Ba2RuSnO6 (Fm-3m)

Ba2RuSnO6 was modelled from Sr2RuSnO6 (I4/m; itself made from SrRuO3 by substitution) by replacing Sr by Ba.

PBE: plane-wave DFT (VASP), gave the structure
MACE-MPA-0: machine-learned potential, relaxed for itself

Computing times, on virtual CPUs of a shared server
Method | k-points | One run
PBE (VASP) | 8×8×8 | 3.5 min on 6 CPUs
MACE-MPA-0 | n/a | under 1 s on 1 CPU
One run is the wall time to compute the 10-atom cell from scratch, at fixed geometry with those k-points, plus any analysis of its bands, orbitals and charges, which differs between methods.

The density of states is a broadened average over interpolated bands, and can be 20% or more from the value at the Fermi level itself. PBE often misses the gap of magnetic compounds like this one. Bulk Ba2RuSnO6 was computed with parallel spins. At its relaxed geometry under PBE, one antiparallel start ends about 30 meV per magnetic atom higher, and no other order was tried.

The crystal is cubic (Fm-3m). Its primitive cell in POSCAR format:
Ba2RuSnO6
1.0
0 4.1291 -4.129
0 4.1291 4.129
4.129 -4.1291 0
O Ba Ru Sn
6 2 1 1
Direct
0.2464 0.7537 0.0001
0.7537 0.7536 0.5073
0.2463 0.2464 0.4927
0.7536 0.2463 0.9999
0.2464 0.2464 0
0.7536 0.7536 0
0.75 0.25 0.5
0.25 0.75 0.5
0 0 0
0.5 0.5 0

Formation energy (eV/atom): PBE gives −1.908, MACE-MPA-0 gives −2.054
Spin moment per atom (μB): PBE gives 0.22
Volume per atom (Å³): PBE gives 14.08, MACE-MPA-0 gives 14.22
Bulk modulus (GPa): MACE-MPA-0 gives 129
Density of states at E_F (states/eV per atom): PBE gives 0.49

It has no band gap in PBE, and the states at the Fermi level are mainly Ru d and O p.

At 0 K, MACE-MPA-0 finds a vibration that is very soft or unstable.